Relaxed structures: MgZnO2

Films of MgZnO2 with (110) faces were cut to different thicknesses. Each has the bulk's composition, and bare surfaces. Indices refer to the conventional cell of the ordered crystal (P4/mmm). On the cubic axes of the simpler crystal in which Mg and Zn aren't told apart, (110) is of the type {100}. The in-plane lattice was held at the bulk's, and all atoms relaxed.

The (110) surface of MgZnO2 (P4/mmm), 4.2 Å film, relaxed in PBEsol (Quantum ESPRESSO):
8
Lattice="4.2367 0 0 0 4.2454 0 0 0 15.1242" pbc="T T F"
O 0 0 6.437
Mg 2.118 0 6.523
O 2.118 2.123 6.503
Zn 0 2.123 6.561
Zn 0 0 8.563
O 2.118 0 8.622
Mg 2.118 2.123 8.601
O 0 2.123 8.687

The (110) surface of MgZnO2 (P4/mmm), 6.4 Å film, relaxed in PBEsol (Quantum ESPRESSO):
12
Lattice="4.2367 0 0 0 4.2454 0 0 0 17.2483" pbc="T T F"
O 0 0 6.454
Mg 2.118 0 6.536
Zn 0 2.123 6.517
O 2.118 2.123 6.506
Zn 0 0 8.624
O 2.118 0 8.624
O 0 2.123 8.624
Mg 2.118 2.123 8.624
Mg 2.118 0 10.713
Zn 0 2.123 10.731
O 2.118 2.123 10.742
O 0 0 10.794

The (110) surface of MgZnO2 (P4/mmm), 8.5 Å film, relaxed in PBEsol (Quantum ESPRESSO):
16
Lattice="4.2367 0 0 0 4.2454 0 0 0 19.3725" pbc="T T F"
O 0 0 6.443
Mg 2.118 0 6.534
Zn 0 2.123 6.523
O 2.118 2.123 6.51
Zn 0 0 8.592
O 2.118 0 8.628
O 0 2.123 8.634
Mg 2.118 2.123 8.632
O 0 0 10.739
Mg 2.118 0 10.741
O 2.118 2.123 10.744
Zn 0 2.123 10.78
Zn 0 0 12.85
Mg 2.118 2.123 12.838
O 2.118 0 12.863
O 0 2.123 12.93
